GeY2Te4 (I-4m2)

This crystal was built from GeSb2Se4 (I-4m2; itself made from GeSb2Te4 by substitution) by replacing Se by Te, then replacing Sb by Y.

How was it computed?
Structure relaxed by r2SCAN in the program VASP. Relaxed separately: PBE (VASP) and the machine-learned potential PET-OMat-S.

Computing times, on virtual CPUs of a shared server
Method | k-points | One run
r2SCAN (VASP) | 9×9×9 | not given
r2SCAN (GPAW) | 9×9×9 | 6.4 min on 8 CPUs
PBE (VASP) | 9×9×9 | not given
PET-OMat-S | n/a | under 1 s on 1 CPU
One run is the wall time to compute the 7-atom cell from scratch, at fixed geometry with those k-points, plus any analysis of its bands, orbitals and charges, which differs between methods.

A machine-learned potential finds that this structure, once disturbed, distorts and gains at least 6 meV per atom. Spin-orbit coupling is left out of the properties listed below, though the crystal holds Te.

What does the calculation predict?
Band gap (eV): r2SCAN gives 0.68, PBE gives 0.57
Formation energy (eV/atom): r2SCAN gives −1.126, PBE gives −0.962, PET-OMat-S gives −0.968
Volume per atom (Å³): r2SCAN gives 32.54, PBE gives 32.69, PET-OMat-S gives 32.80
Harmonic-mean electron mass (m_e): r2SCAN gives 0.160
Harmonic-mean hole mass (m_e): r2SCAN gives 0.44

In r2SCAN the gap is indirect; the valence edge is mainly Te p; the conduction edge is mainly Ge p.

What is known of its stability?
At 0 K, PET-OMat-S finds it unstable, with imaginary vibration at the zone centre (down to 85i cm⁻¹).

Where are the atoms?
{"space_group": "I-4m2 (No. 119)", "abc_angstrom": [6.131, 6.131, 12.117], "angles": [90, 90, 90], "sites": [["Ge", "2a", 0, 0, 0], ["Te", "4f", 0, 0.5, 0.0033], ["Te", "4e", 0, 0, 0.2485], ["Y", "2b", 0, 0, 0.5], ["Y", "2d", 0.5, 0, 0.25]]}

Y has 6 Te at 3.05 to 3.07 Å; Ge has 6 Te at 3.01 to 3.07 Å.